Relaxed structures: Ge3SiC4

One point defect at a time was put into Ge3SiC4: Ge vacancy (site 2 of 2); Si-on-Ge antisite (site 2 of 2); Ge interstitial. The perfect cell has 32 atoms. Its lattice was held, and the atoms relaxed.

A neutral Ge vacancy (site 2 of 2) in Ge3SiC4 (P-6m2), 32-atom cell, spin-polarized, relaxed in rVV10 (doubtful):
{"group": "P3m1", "cell": {"a": 6.438, "c": 14.189}, "sites": [["C", "1a", 0, 0, 0.2518], ["C", "1a", 0, 0, 0.7407], ["C", "1c", "2/3", "1/3", 0.0154], ["C", "1c", "2/3", "1/3", 0.4771], ["C", "3d", 0.1655, 0.3311, 0.4816], ["C", "3d", 0.1666, 0.3332, 0.0073], ["C", "3d", 0.5, 0.0001, 0.7414], ["C", "3d", 0.5046, 0.0091, 0.3131], ["Ge", "1a", 0, 0, 0.0053], ["Ge", "1b", "1/3", "2/3", 0.7353], ["Ge", "3d", 0.0008, 0.5004, 0.0059], ["Ge", "3d", 0.3334, 0.1667, 0.2699], ["Ge", "3d", 0.3334, 0.1667, 0.7371], ["Si", "1a", 0, 0, 0.488], ["Si", "3d", 0.006, 0.503, 0.4551]]}

A neutral Ge vacancy (site 2 of 2) in Ge3SiC4 (P-6m2), 32-atom cell, spin-polarized, relaxed in r2SCAN+rVV10:
{"group": "P3m1", "cell": {"a": 6.364, "c": 13.792}, "sites": [["C", "1b", "1/3", "2/3", 0.018], ["C", "1b", "1/3", "2/3", 0.4805], ["C", "1c", "2/3", "1/3", 0.2472], ["C", "1c", "2/3", "1/3", 0.7391], ["C", "3d", 0.1667, 0.3334, 0.741], ["C", "3d", 0.1713, 0.3426, 0.3101], ["C", "3d", 0.3334, 0.1667, 0.0071], ["C", "3d", 0.3355, 0.1677, 0.4814], ["Ge", "1a", 0, 0, 0.7361], ["Ge", "1c", "2/3", "1/3", 0.0077], ["Ge", "3d", 0.0002, 0.5001, 0.7373], ["Ge", "3d", 0.1662, 0.3325, 0.007], ["Ge", "3d", 0.5009, 0.0018, 0.2724], ["Si", "1c", "2/3", "1/3", 0.4903], ["Si", "3d", 0.1656, 0.3313, 0.4531]]}

A neutral Si-on-Ge antisite (site 2 of 2) in Ge3SiC4 (P-6m2), 32-atom cell, relaxed in r2SCAN+D3(BJ):
{"group": "P3m1", "cell": {"a": 6.358, "c": 13.829}, "sites": [["C", "1b", "1/3", "2/3", 0.0013], ["C", "1b", "1/3", "2/3", 0.4994], ["C", "1c", "2/3", "1/3", 0.2532], ["C", "1c", "2/3", "1/3", 0.746], ["C", "3d", 0.1624, 0.3248, 0.2534], ["C", "3d", 0.1667, 0.3334, 0.746], ["C", "3d", 0.3334, 0.1667, 0.0004], ["C", "3d", 0.3334, 0.1667, 0.5], ["Ge", "1a", 0, 0, 0.7461], ["Ge", "1c", "2/3", "1/3", 0.0006], ["Ge", "3d", 0.0008, 0.5004, 0.2535], ["Ge", "3d", 0.1666, 0.3332, 0.0007], ["Ge", "3d", 0.5, 0, 0.746], ["Si", "1a", 0, 0, 0.2535], ["Si", "1c", "2/3", "1/3", 0.5001], ["Si", "3d", 0.1666, 0.3332, 0.4999]]}

A neutral Si-on-Ge antisite (site 2 of 2) in Ge3SiC4 (P-6m2), 32-atom cell, relaxed in rVV10:
{"group": "P3m1", "cell": {"a": 6.438, "c": 14.189}, "sites": [["C", "1b", "1/3", "2/3", 0.0014], ["C", "1b", "1/3", "2/3", 0.5], ["C", "1c", "2/3", "1/3", 0.2519], ["C", "1c", "2/3", "1/3", 0.7468], ["C", "3d", 0.1618, 0.3236, 0.2522], ["C", "3d", 0.1667, 0.3334, 0.7467], ["C", "3d", 0.3334, 0.1667, 0.0005], ["C", "3d", 0.3334, 0.1667, 0.5004], ["Ge", "1a", 0, 0, 0.7467], ["Ge", "1c", "2/3", "1/3", 0.0006], ["Ge", "3d", 0.0008, 0.5004, 0.2523], ["Ge", "3d", 0.1666, 0.3332, 0.0007], ["Ge", "3d", 0.5, 0, 0.7469], ["Si", "1a", 0, 0, 0.2524], ["Si", "1c", "2/3", "1/3", 0.5004], ["Si", "3d", 0.1666, 0.3332, 0.5002]]}

A neutral Si-on-Ge antisite (site 2 of 2) in Ge3SiC4 (P-6m2), 32-atom cell, relaxed in r2SCAN+rVV10:
{"group": "P3m1", "cell": {"a": 6.364, "c": 13.792}, "sites": [["C", "1b", "1/3", "2/3", 0.0012], ["C", "1b", "1/3", "2/3", 0.4996], ["C", "1c", "2/3", "1/3", 0.2531], ["C", "1c", "2/3", "1/3", 0.7462], ["C", "3d", 0.1624, 0.3248, 0.2533], ["C", "3d", 0.1667, 0.3334, 0.7462], ["C", "3d", 0.3334, 0.1667, 0], ["C", "3d", 0.3334, 0.1667, 0.5003], ["Ge", "1a", 0, 0, 0.7462], ["Ge", "1c", "2/3", "1/3", 0.0003], ["Ge", "3d", 0.0008, 0.5004, 0.2534], ["Ge", "3d", 0.1666, 0.3332, 0.0005], ["Ge", "3d", 0.5, 0, 0.7462], ["Si", "1a", 0, 0, 0.2535], ["Si", "1c", "2/3", "1/3", 0.5003], ["Si", "3d", 0.1666, 0.3332, 0.5]]}

A neutral Ge interstitial in Ge3SiC4 (P-6m2), 32-atom cell, spin-polarized, relaxed in r2SCAN+D3(BJ):
{"group": "P3m1", "cell": {"a": 6.358, "c": 13.829}, "sites": [["C", "1b", "1/3", "2/3", 0.0387], ["C", "1b", "1/3", "2/3", 0.4891], ["C", "1c", "2/3", "1/3", 0.217], ["C", "1c", "2/3", "1/3", 0.7253], ["C", "3d", 0.1649, 0.3297, 0.6919], ["C", "3d", 0.1656, 0.3312, 0.2295], ["C", "3d", 0.3096, 0.1548, 0.0227], ["C", "3d", 0.3337, 0.1668, 0.4879], ["Ge", "1a", 0, 0, 0.2749], ["Ge", "1a", 0, 0, 0.7357], ["Ge", "1a", 0, 0, 0.9278], ["Ge", "1c", "2/3", "1/3", 0.0327], ["Ge", "3d", 0.0016, 0.5008, 0.7118], ["Ge", "3d", 0.1713, 0.3425, 0.0791], ["Ge", "3d", 0.5028, 0.0056, 0.2664], ["Si", "1c", "2/3", "1/3", 0.4855], ["Si", "3d", 0.1672, 0.3344, 0.5043]]}

A neutral Ge interstitial in Ge3SiC4 (P-6m2), 32-atom cell, spin-polarized, relaxed in rVV10 (doubtful):
{"group": "P3m1", "cell": {"a": 6.438, "c": 14.189}, "sites": [["C", "1a", 0, 0, 0.2322], ["C", "1a", 0, 0, 0.7282], ["C", "1c", "2/3", "1/3", 0.0355], ["C", "1c", "2/3", "1/3", 0.4845], ["C", "3d", 0.0007, 0.5004, 0.708], ["C", "3d", 0.0009, 0.5005, 0.2261], ["C", "3d", 0.1665, 0.333, 0.485], ["C", "3d", 0.1773, 0.3546, 0.0212], ["Ge", "1a", 0, 0, 0.0161], ["Ge", "1b", "1/3", "2/3", 0.2693], ["Ge", "1b", "1/3", "2/3", 0.7369], ["Ge", "1b", "1/3", "2/3", 0.9254], ["Ge", "3d", 0.3315, 0.1657, 0.2675], ["Ge", "3d", 0.3352, 0.1676, 0.7219], ["Ge", "3d", 0.5052, 0.0104, 0.0764], ["Si", "1a", 0, 0, 0.486], ["Si", "3d", 0.5001, 0.0002, 0.4918]]}

A neutral Ge interstitial in Ge3SiC4 (P-6m2), 32-atom cell, spin-polarized, relaxed in r2SCAN+rVV10:
{"group": "P3m1", "cell": {"a": 6.364, "c": 13.792}, "sites": [["C", "1b", "1/3", "2/3", 0.0397], ["C", "1b", "1/3", "2/3", 0.4907], ["C", "1c", "2/3", "1/3", 0.2126], ["C", "1c", "2/3", "1/3", 0.7241], ["C", "3d", 0.1643, 0.3286, 0.6846], ["C", "3d", 0.1655, 0.3311, 0.231], ["C", "3d", 0.3093, 0.1547, 0.0234], ["C", "3d", 0.3336, 0.1668, 0.489], ["Ge", "1a", 0, 0, 0.2765], ["Ge", "1a", 0, 0, 0.7338], ["Ge", "1a", 0, 0, 0.9283], ["Ge", "1c", "2/3", "1/3", 0.0384], ["Ge", "3d", 0.0016, 0.5008, 0.7088], ["Ge", "3d", 0.171, 0.342, 0.0802], ["Ge", "3d", 0.5035, 0.0071, 0.2672], ["Si", "1c", "2/3", "1/3", 0.4844], ["Si", "3d", 0.1674, 0.3348, 0.5088]]}
